Relaxed structures: LaAgHf2O6

One point defect at a time was put into LaAgHf2O6: Ag vacancy; Hf vacancy; O interstitial. The perfect cell has 40 atoms. Its lattice was held, and the atoms relaxed.

LaAgHf2O6 (Pmn21), relaxed in PBE:
{"group": "Pmn2_1", "cell": {"a": 8.162, "b": 5.873, "c": 5.687}, "sites": [["Ag", "2a", 0, 0.2437, 0.0025], ["Hf", "4b", 0.2498, 0.7349, 0.0037], ["La", "2a", 0, 0.8101, 0.5131], ["O", "2a", 0, 0.2244, 0.4281], ["O", "2a", 0, 0.727, 0.0988], ["O", "4b", 0.1984, 0.5541, 0.6955], ["O", "4b", 0.2124, 0.0304, 0.7796]]}

A neutral Ag vacancy in LaAgHf2O6 (Pmn21), 40-atom cell, spin-polarized, relaxed in PBE:
39
Lattice="0 5.8726 5.6872 0 -5.8726 5.6872 8.1618 0 5.6872" pbc="T T T"
O 2.271 0.154 4.124
O 2.453 -2.614 4.595
O 0.014 -4.252 5.136
La 4.081 -1.067 5.563
Hf 2.032 1.571 5.629
Hf 2.069 -4.298 5.698
Ag 0.006 4.558 5.668
O 4.081 1.325 6.083
O 1.698 -0.203 6.925
O 6.464 -0.203 6.925
O 1.711 5.653 6.902
O 1.612 -3.279 7.429
O 1.668 2.597 7.439
O 6.494 2.597 7.439
O 4.081 -1.555 7.933
O 4.081 4.298 8.019
Hf 2.065 -1.603 8.498
Hf 6.097 -1.603 8.498
La 0.035 1.108 8.473
La 8.126 1.108 8.473
Ag 4.081 1.305 8.525
Hf 2.041 4.324 8.536
Hf 6.121 4.324 8.536
O 0.017 -1.344 8.937
O 8.145 -1.344 8.937
O 2.345 0.205 9.736
O 5.817 0.205 9.736
O 5.891 -5.719 9.811
O 2.436 -2.582 10.286
O 5.726 -2.582 10.286
O 5.709 3.258 10.283
O 8.148 1.62 10.823
Hf 6.13 -4.302 11.316
Ag 8.156 -1.314 11.355
La 4.081 -1.122 11.35
Hf 6.093 1.575 11.385
O 4.081 1.267 11.717
O 6.451 -0.22 12.59
O 6.55 2.593 13.116

A neutral Hf vacancy in LaAgHf2O6 (Pmn21), 40-atom cell, relaxed in PBE:
39
Lattice="0 5.8726 5.6872 0 -5.8726 5.6872 8.1618 0 5.6872" pbc="T T T"
O 1.484 -0.152 1.269
Hf 1.961 -1.419 2.783
O 2.183 0.19 4.169
O 2.575 -2.741 4.477
O 0.19 1.849 5.369
Ag 0.185 -1.424 5.631
La 4.1 -1.132 5.575
Hf 2.253 1.695 5.666
Hf 1.794 -4.366 5.863
O 4.212 1.241 5.978
O 6.391 -0.419 6.663
O 1.775 -0.145 6.972
O 6.578 2.498 7.411
O 1.441 -3.201 7.492
O 1.827 2.694 7.451
O 4.024 -1.629 7.875
O 4.07 4.738 8.05
Ag 4.736 -4.855 8.066
Hf 6.011 -1.587 8.442
Hf 2.079 -1.544 8.536
O 8.069 -1.316 8.939
La 7.931 1.155 8.937
O 0.039 -1.259 9.042
O 5.611 0.217 9.461
O 5.894 -5.621 9.597
Ag 4.115 1.729 9.559
O 2.577 0.283 9.81
O 5.526 3.148 9.991
O 5.735 -2.572 10.272
O 2.625 -2.499 10.286
O 8.158 -4.229 10.584
Hf 6.208 -4.281 11.3
La 4.308 -0.931 11.28
Ag 7.568 3.824 11.467
O 3.84 1.38 11.999
O 6.544 -0.5 12.47
O 6.21 2.451 13.252
La 8.149 1.159 13.778
Hf 6.299 -1.602 14.113

A neutral O interstitial in LaAgHf2O6 (Pmn21), 40-atom cell, relaxed in PBE:
41
Lattice="0 5.8726 5.6872 0 -5.8726 5.6872 8.1618 0 5.6872" pbc="T T T"
La 0.063 1.078 2.77
O 0.016 -1.375 3.216
O 2.216 0.194 4.077
O 2.487 -2.641 4.52
O 0.047 -4.25 5.1
La 4.1 -1.116 5.51
Ag 0.011 -1.461 5.646
Hf 2.032 1.544 5.643
Ag 0.027 4.411 5.646
O 4.1 1.269 6.016
O 1.743 -0.209 6.905
O 6.457 -0.209 6.905
O 1.784 5.632 6.885
O 1.681 -3.297 7.386
O 1.513 2.572 7.385
O 6.687 2.572 7.386
O 4.099 3.572 7.629
O 4.1 -1.622 7.933
Hf 2.059 -1.584 8.445
Hf 6.141 -1.584 8.445
O 4.1 4.877 8.415
Ag 4.1 1.253 8.452
Hf 1.998 4.255 8.458
Hf 6.202 4.255 8.458
Ag 4.1 -4.328 8.558
O 0.023 -1.375 8.903
O 2.352 0.149 9.739
O 5.848 0.149 9.739
O 5.984 -5.678 9.764
O 2.474 -2.641 10.216
O 5.726 -2.641 10.216
O 5.713 3.232 10.207
O 8.153 1.622 10.787
La 4.1 -1.095 11.166
Hf 6.168 -4.329 11.33
Hf 2.066 1.542 11.312
Hf 6.134 1.542 11.312
O 4.1 1.297 11.724
O 6.417 -0.241 12.572
O 6.519 2.575 13.073
La 8.137 1.078 14.144
